Magnetic moments of Ni2TiVO6 (R3)

The starting structure is that of MgMnTi2O6 (R3), with Mn replaced by Ni, Mg replaced by Ni, and the Ti on one of its sites replaced by V.

Method
VASP relaxed the atoms and the lattice in PBE+U, with PBE PAW potentials (O, Ti_pv, V_pv, Ni_pv), a 520 eV cutoff, Gaussian smearing of 0.05 eV, U = 3.25 eV on V d, U = 6.2 eV on Ni d and 6×6×6 k-points along the computed cell's own vectors. r2SCAN was run once at that geometry, with no U, from the same starting spins. The spins are collinear and spin–orbit coupling is left out, so no moment has an orbital part. An atom's moment is the part within a sphere round it, so the atoms' moments needn't add up to the cell's. In a test, such moments on V to Ni lay typically 0.2 to 0.4 μB from measured ordered moments. In a test, a search of spin orders like the one below ended with antiparallel spins for three in four known antiferromagnets, and with parallel ones for seven in eight ferromagnets.

Computing times, on virtual CPUs of a shared Intel Xeon server
Method | k-points | Work | Runs | Total CPU time
PBE+U (VASP) | 6×6×6 | 1 cell of 10 atoms, relaxed | 8 | 69 min
r2SCAN (VASP) | 6×6×6 | 1 cell of 10 atoms, fixed geometry | 1 | 34 min
A total includes any relaxation, mostly from another method's geometry, and further runs for band edges, spin states, other properties or references, whose cells and meshes can differ.

The PBE+U formation energy is against the pure elements, each relaxed by the same method but with no U on V or Ni. It includes the fitted corrections of Wang et al. (2021) that the Materials Project uses: −0.687 eV for each O, −1.700 eV for each V and −2.541 eV for each Ni. In a test on known compounds, such values lay typically 0.05 eV per atom from measured enthalpies, and over 0.18 in one case of ten. It doesn't show whether the crystal is stable against other compounds.

Structure
The crystal is trigonal, R3 (No. 146, hexagonal axes), with a = 5.067 Å, c = 13.893 Å. These and the sites are of the conventional cell, and the computed one has 10 atoms.

Element | Site | Position | Spin moment in PBE+U (μB) | Spin moment in r2SCAN (μB)
O | 9b | 0.3141, 0.3004, 0.2464 | 0.04 | 0.06
O | 9b | 0.3507, 0.0357, 0.0874 | 0.02 | 0.04
Ti | 3a | 0, 0, 0.8564 | 0.08 | 0.12
V | 3a | 0, 0, 0.1480 | 1.09 | 1.18
Ni | 3a | 0, 0, 0.6504 | 1.78 | 1.64
Ni | 3a | 0, 0, 0.3519 | 1.78 | 1.65

Results
Property | Method and value
Net spin moment of the 10-atom cell | PBE+U gives 5.00 μB, r2SCAN gives 5.00 μB
Formation energy | PBE+U gives −2.284 eV/atom
Volume | PBE+U gives 10.30 Å³ per atom

In PBE+U the state given has parallel spins, and a gap at the computed k-points. Its spins started with sizes of 0.6 μB on Ti, 3 μB on V and 3 μB on Ni. The crystal was first relaxed from a start with parallel spins, and two other patterns of signs were then tried at that geometry. The first state is the one given. The nearest other had antiparallel spins that don't cancel, with a net moment of 1.00 μB for this cell, and lay 115 meV per atom of Ni or V above it. An order that wasn't tried may lie lower. The relaxation kept the symmetry of the atoms and their starting spins. Any distortions of under 0.02 Å were then averaged out.